Relaxed structures: HfCoPdIn

In HfCoPdIn, one Pd atom in 8 was replaced by Ni or Cu. All runs used one cell of 32 atoms, in which the atoms and the lattice relaxed.

Ni substituting for Pd in HfCoPdIn (F-43m), 1 in 8, spin-polarized, relaxed in PBEsol (VASP):
{"group": "F-43m", "cell": {"a": 12.64}, "sites": [["Co", "4c", 0.25, 0.25, 0.25], ["Co", "4d", 0.25, 0.25, 0.75], ["Co", "24f", 0, 0, 0.2503], ["Hf", "16e", 0.1222, 0.1222, 0.1222], ["Hf", "16e", 0.1251, 0.1251, 0.6251], ["In", "16e", 0.1226, 0.1226, 0.8774], ["In", "16e", 0.1257, 0.1257, 0.3743], ["Ni", "4a", 0, 0, 0], ["Pd", "4b", 0, 0, 0.5], ["Pd", "24g", 0.0007, 0.25, 0.75]]}

Cu substituting for Pd in HfCoPdIn (F-43m), 1 in 8, spin-polarized, relaxed in PBEsol (VASP):
{"group": "F-43m", "cell": {"a": 12.649}, "sites": [["Co", "4c", 0.25, 0.25, 0.25], ["Co", "4d", 0.25, 0.25, 0.75], ["Co", "24f", 0, 0, 0.2507], ["Cu", "4a", 0, 0, 0], ["Hf", "16e", 0.1241, 0.1241, 0.1241], ["Hf", "16e", 0.1252, 0.1252, 0.6252], ["In", "16e", 0.1226, 0.1226, 0.8774], ["In", "16e", 0.1254, 0.1254, 0.3746], ["Pd", "4b", 0, 0, 0.5], ["Pd", "24g", 0.0007, 0.25, 0.75]]}
